Sc4ZrFe5 (P4/mmm)

This crystal was derived from Hf4ZrFe5 (P4/mmm) by replacing Hf by Sc.

The geometry is from PBEsol (GPAW, 550 eV cutoff) under symmetry constraints. Single-point runs followed with r2SCAN (Quantum ESPRESSO). Values from the hybrid HSE06 (our DFT code) and the machine-learned potential MACE-MPA-0 follow a separate relaxation.

Computing times, on virtual CPUs of a shared AMD EPYC server
Method | k-points | One run
PBEsol (GPAW) | 10×10×2 | 4 min on 8 CPUs
r2SCAN (Quantum ESPRESSO) | 10×10×2 | not given
MS-PBEl (VASP) | 10×10×2 | not given
HSE06 (our DFT code) | 10×10×2 | not given
MACE-MPA-0 | n/a | under 1 s on 1 CPU
One run is the wall time to compute the 10-atom cell from scratch, at fixed geometry with those k-points, plus any analysis of its bands, orbitals and charges, which differs between methods.

HSE06 tends to make a metal's bands too wide and its moments too large, so a GGA is often nearer to measurement. The density of states is a broadened average over interpolated bands, and can be 20% or more from the value at the Fermi level itself. The spins were started parallel, and another order may lie lower.

data_Sc4ZrFe5
_symmetry_space_group_name_H-M 'P4/mmm'
_symmetry_Int_Tables_number 123
_cell_length_a 3.097
_cell_length_b 3.097
_cell_length_c 15.47
_cell_angle_alpha 90
_cell_angle_beta 90
_cell_angle_gamma 90
loop_
_atom_site_label
_atom_site_fract_x
_atom_site_fract_y
_atom_site_fract_z
Fe1 0.5 0.5 0.5
Fe2 0.5 0.5 0.098
Fe3 0.5 0.5 0.3021
Zr1 0 0 0
Sc1 0 0 0.2007
Sc2 0 0 0.4

Formation energy (eV/atom): PBEsol gives −0.104, MACE-MPA-0 gives −0.072
Spin moment per atom (μB): PBEsol gives 0.24, HSE06 gives 1.22, r2SCAN gives 0.63
Volume per atom (Å³): PBEsol gives 14.84, MACE-MPA-0 gives 15.70
Bulk modulus (GPa): MACE-MPA-0 gives 118
Density of states at E_F (states/eV per atom): PBEsol gives 1.28, HSE06 gives 0.57, r2SCAN gives 1.25
Shear modulus (GPa): MACE-MPA-0 gives 46
Debye temperature from elasticity (K): MACE-MPA-0 gives 374

It has no band gap in PBEsol, and the states at the Fermi level are mainly Fe d. It has none in HSE06 either.

At 0 K, PBEsol in our DFT code finds no imaginary vibration at the zone centre.